Relaxed structures: BaCl2

In BaCl2, every Ba atom was replaced by Ca, Sr or Pb. Each began in the structure of BaCl2, and the atoms and the lattice relaxed within its symmetry.

BaCl2 (Fm-3m), relaxed in rSCAN (VASP):
{"group": "Fm-3m", "cell": {"a": 7.322}, "sites": [["Ba", "4a", 0, 0, 0], ["Cl", "8c", 0.25, 0.25, 0.25]]}

BaCl2 (Fm-3m), relaxed in optB88-vdW (SIESTA):
{"group": "Fm-3m", "cell": {"a": 7.324}, "sites": [["Ba", "4a", 0, 0, 0], ["Cl", "8c", 0.25, 0.25, 0.25]]}

CaCl2 (Fm-3m), relaxed in rSCAN (VASP):
{"group": "Fm-3m", "cell": {"a": 6.685}, "sites": [["Ca", "4a", 0, 0, 0], ["Cl", "8c", 0.25, 0.25, 0.25]]}

CaCl2 (Fm-3m), relaxed in optB88-vdW (SIESTA):
{"group": "Fm-3m", "cell": {"a": 6.697}, "sites": [["Ca", "4a", 0, 0, 0], ["Cl", "8c", 0.25, 0.25, 0.25]]}

SrCl2 (Fm-3m), relaxed in rSCAN (VASP):
{"group": "Fm-3m", "cell": {"a": 6.983}, "sites": [["Cl", "8c", 0.25, 0.25, 0.25], ["Sr", "4a", 0, 0, 0]]}

PbCl2 (Fm-3m), relaxed in rSCAN (VASP):
{"group": "Fm-3m", "cell": {"a": 6.959}, "sites": [["Cl", "8c", 0.25, 0.25, 0.25], ["Pb", "4a", 0, 0, 0]]}

PbCl2 (Fm-3m), relaxed in optB88-vdW (SIESTA):
{"group": "Fm-3m", "cell": {"a": 7.04}, "sites": [["Cl", "8c", 0.25, 0.25, 0.25], ["Pb", "4a", 0, 0, 0]]}

PbCl2 (Fm-3m), held on the lattice of BaCl2, relaxed in PBEsol (Quantum ESPRESSO):
{"group": "Fm-3m", "cell": {"a": 7.245}, "sites": [["Cl", "8c", 0.25, 0.25, 0.25], ["Pb", "4a", 0, 0, 0]]}

PbCl2 (Fm-3m), held on the lattice of BaCl2, relaxed in rSCAN (VASP):
{"group": "Fm-3m", "cell": {"a": 7.322}, "sites": [["Cl", "8c", 0.25, 0.25, 0.25], ["Pb", "4a", 0, 0, 0]]}

PbCl2 (Fm-3m), held on the lattice of BaCl2, relaxed in optB88-vdW (SIESTA):
{"group": "Fm-3m", "cell": {"a": 7.324}, "sites": [["Cl", "8c", 0.25, 0.25, 0.25], ["Pb", "4a", 0, 0, 0]]}
